Relaxed structures: MnFe3

Films of MnFe3 with (11-20) faces were cut to different thicknesses. Each has the bulk's composition, and bare surfaces. The in-plane lattice was held at the bulk's, and all atoms relaxed.

The (11-20) surface of MnFe3 (P-6m2), 3.7 Å film, relaxed in PBEsol (VASP) (doubtful):
12
Lattice="7.7166 0 0 0 4.2188 0 0 0 15.4368" pbc="T T F"
Fe 1.944 1.513 6.608
Fe 5.772 1.513 6.608
Mn 0 2.699 6.592
Fe 3.858 2.683 6.645
Fe 3.858 0.548 7.718
Mn 0 0.697 7.718
Fe 1.85 3.626 7.718
Fe 5.867 3.626 7.718
Fe 1.944 1.513 8.829
Fe 5.772 1.513 8.829
Mn 0 2.699 8.844
Fe 3.858 2.683 8.791

The (11-20) surface of MnFe3 (P-6m2), 4.9 Å film, relaxed in PBEsol (VASP) (doubtful):
16
Lattice="7.7166 0 0 0 4.2188 0 0 0 16.6552" pbc="T T F"
Mn 0 2.368 6.621
Fe 3.858 3.931 6.597
Fe 1.943 1.065 6.698
Fe 5.774 1.065 6.698
Mn 0 0.339 7.694
Fe 3.858 1.79 7.731
Fe 1.941 3.159 7.671
Fe 5.776 3.159 7.671
Fe 3.858 3.899 8.924
Fe 1.941 1.049 8.984
Fe 5.776 1.049 8.984
Mn 0 2.449 8.962
Mn 0 0.258 10.034
Fe 1.943 3.175 9.958
Fe 5.774 3.175 9.958
Fe 3.858 1.821 10.059

The (11-20) surface of MnFe3 (P-6m2), 6.1 Å film, relaxed in PBEsol (VASP) (doubtful):
20
Lattice="7.7166 0 0 0 4.2188 0 0 0 17.8736" pbc="T T F"
Fe 1.955 0.628 6.603
Fe 5.761 0.628 6.603
Mn 0 3.634 6.585
Fe 3.858 3.575 6.618
Mn 0 1.437 7.688
Fe 3.858 1.473 7.727
Fe 1.903 2.75 7.713
Fe 5.814 2.75 7.713
Fe 1.929 0.666 8.937
Fe 5.788 0.666 8.937
Fe 3.858 3.547 8.937
Mn 0 3.558 8.937
Fe 3.858 1.473 10.147
Mn 0 1.437 10.185
Fe 1.903 2.75 10.16
Fe 5.814 2.75 10.16
Fe 1.955 0.628 11.271
Fe 5.761 0.628 11.271
Mn 0 3.634 11.288
Fe 3.858 3.575 11.256

The (11-20) surface of MnFe3 (P-6m2), 7.3 Å film, relaxed in PBEsol (VASP) (doubtful):
24
Lattice="7.7166 0 0 0 4.2188 0 0 0 19.092" pbc="T T F"
Fe 1.973 0.664 6.597
Fe 5.743 0.664 6.597
Fe 3.858 3.538 6.599
Mn 0 3.583 6.599
Mn 0 1.394 7.639
Fe 3.858 1.467 7.739
Fe 1.916 2.778 7.715
Fe 5.801 2.778 7.715
Fe 1.922 0.693 8.93
Fe 5.795 0.693 8.93
Mn 0 3.526 8.933
Fe 3.858 3.534 8.924
Mn 0 1.416 10.159
Fe 3.858 1.424 10.168
Fe 1.922 2.803 10.163
Fe 5.795 2.803 10.163
Fe 1.916 0.669 11.377
Fe 5.801 0.669 11.377
Fe 3.858 3.576 11.353
Mn 0 3.503 11.453
Fe 3.858 1.429 12.493
Mn 0 1.473 12.493
Fe 1.973 2.774 12.495
Fe 5.743 2.774 12.495
